Trigonal Hg2Mg2SeTe3 from first principles

Hg2Mg2SeTe3 was derived from Hg2Zn2SeTe3 (P3m1; itself made from ZnTe by substitution) by replacing Zn by Mg.

How was it computed?
We optimised the atoms and lattice with plane-wave r2SCAN in VASP, keeping the symmetry. We then ran the hybrid HSE06 (VASP) on the result. For comparison we relaxed it with PBEsol (VASP) and the machine-learned potential PET-OMat-S.

Computing times, on virtual CPUs of a shared Intel Xeon server
Method | k-points | One run
r2SCAN (VASP) | 10×10×3 | not given
PBEsol (VASP) | 10×10×3 | not given
TASK (GPAW) | 10×10×3 | 14 min on 8 CPUs
HSE06 (VASP) | 6×6×2 | not given
PET-OMat-S | n/a | under 1 s on 1 CPU
One run is the wall time to compute the 8-atom cell from scratch, at fixed geometry with those k-points, plus any analysis of its bands, orbitals and charges, which differs between methods.

Spin-orbit coupling is left out of the properties listed below, though the crystal holds Hg and Te.

Where are the atoms?
data_Hg2Mg2SeTe3
_symmetry_space_group_name_H-M 'P3m1'
_symmetry_Int_Tables_number 156
_cell_length_a 4.545
_cell_length_b 4.545
_cell_length_c 14.831
_cell_angle_alpha 90
_cell_angle_beta 90
_cell_angle_gamma 120
loop_
_atom_site_label
_atom_site_fract_x
_atom_site_fract_y
_atom_site_fract_z
Mg1 0 0 0.9998
Mg2 0.3333 0.6667 0.7476
Se1 0.3333 0.6667 0.4394
Te1 0 0 0.1891
Te2 0 0 0.6859
Te3 0.3333 0.6667 0.9367
Hg1 0.3333 0.6667 0.2583
Hg2 0 0 0.4932

Mg has 4 Te at 2.78 to 2.81 Å.

What is known of its stability?
At 0 K, PET-OMat-S finds no imaginary vibration in a supercell of 32 atoms.

What does the calculation predict?
Property | r2SCAN | HSE06 | PBEsol | PET-OMat-S
Band gap (eV) | 0.14 | 0.53 | 0.00 | n/a
Formation energy (eV/atom) | −0.621 | n/a | −0.480 | −0.518
Volume per atom (Å³) | 33.17 | n/a | 32.58 | 34.18
Bulk modulus (GPa) | n/a | n/a | n/a | 35

The r2SCAN gap is so narrow that the bands may be crossed or inverted.